Relaxed structures: Mg2MnI6

Sheets with different numbers of (0001) layers were taken from layered Mg2MnI6, stacked as in the bulk. Each sheet stands free in vacuum, and its atoms and in-plane lattice relaxed.

A sheet of Mg2MnI6 (P-31m), 1 layer, spin-polarized, relaxed in r2SCAN+rVV10 (our DFT code):
9
Lattice="7.177 0 0 -3.5885 6.2155 0 0 0 16.3665" pbc="T T F"
I 4.796 0 6.517
I 1.191 2.062 6.517
I -2.398 4.153 6.517
Mn 0 0 8.183
Mg 3.589 2.072 8.183
Mg 0 4.144 8.183
I 2.381 0 9.849
I -1.191 2.062 9.849
I 2.398 4.153 9.849

A sheet of Mg2MnI6 (P-31m), 1 layer, spin-polarized, relaxed in rVV10 (our DFT code):
9
Lattice="7.2315 0 0 -3.6158 6.2627 0 0 0 16.3665" pbc="T T F"
I 4.836 0 6.496
I 1.198 2.074 6.496
I -2.418 4.188 6.496
Mn 0 0 8.183
Mg 3.616 2.088 8.183
Mg 0 4.175 8.183
I 2.395 0 9.871
I -1.198 2.074 9.871
I 2.418 4.188 9.871

A sheet of Mg2MnI6 (P-31m), 1 layer, spin-polarized, relaxed in SCAN+rVV10 (VASP):
9
Lattice="7.1786 0 0 -3.5893 6.2169 0 0 0 16.3665" pbc="T T F"
I 4.793 0 6.519
I 1.193 2.066 6.519
I -2.396 4.151 6.519
Mn 0 0 8.183
Mg 3.589 2.072 8.183
Mg 0 4.145 8.183
I 2.386 0 9.847
I -1.193 2.066 9.847
I 2.396 4.151 9.847

A sheet of Mg2MnI6 (P-31m), 2 layers, spin-polarized, relaxed in r2SCAN+rVV10 (our DFT code):
18
Lattice="7.1749 0 0 -3.5875 6.2137 0 0 0 23.1591" pbc="T T F"
I 4.795 0 6.471
I 1.19 2.061 6.471
I -2.397 4.152 6.471
Mn 0 0 8.14
Mg 3.587 2.071 8.136
Mg 0 4.142 8.136
I 2.381 0 9.804
I -1.191 2.062 9.804
I 2.397 4.151 9.804
I 4.794 0 13.355
I 1.191 2.062 13.355
I -2.397 4.151 13.355
Mn 0 0 15.019
Mg 3.587 2.071 15.023
Mg 0 4.142 15.023
I 2.38 0 16.688
I -1.19 2.061 16.688
I 2.397 4.152 16.688

A sheet of Mg2MnI6 (P-31m), 2 layers, spin-polarized, relaxed in rVV10 (our DFT code):
18
Lattice="7.2343 0 0 -3.6172 6.2651 0 0 0 23.1591" pbc="T T F"
I 4.84 0 6.484
I 1.197 2.074 6.484
I -2.42 4.192 6.484
Mn 0 0 8.176
Mg 3.617 2.088 8.166
Mg 0 4.177 8.166
I 2.397 0 9.854
I -1.199 2.076 9.854
I 2.418 4.189 9.854
I 4.837 0 13.305
I 1.199 2.076 13.305
I -2.418 4.189 13.305
Mn 0 0 14.984
Mg 3.617 2.088 14.994
Mg 0 4.177 14.994
I 2.394 0 16.675
I -1.197 2.074 16.675
I 2.42 4.192 16.675

A sheet of Mg2MnI6 (P-31m), 2 layers, spin-polarized, relaxed in SCAN+rVV10 (VASP):
18
Lattice="7.1748 0 0 -3.5874 6.2136 0 0 0 23.1591" pbc="T T F"
I 4.786 0 6.435
I 1.195 2.069 6.435
I -2.393 4.145 6.435
Mn 0 0 8.084
Mg 3.587 2.071 8.106
Mg 0 4.142 8.106
I 2.38 0 9.765
I -1.19 2.061 9.765
I 2.397 4.152 9.765
I 4.795 0 13.394
I 1.19 2.061 13.394
I -2.397 4.152 13.394
Mn 0 0 15.075
Mg 3.587 2.071 15.053
Mg 0 4.142 15.053
I 2.389 0 16.724
I -1.195 2.069 16.724
I 2.393 4.145 16.724
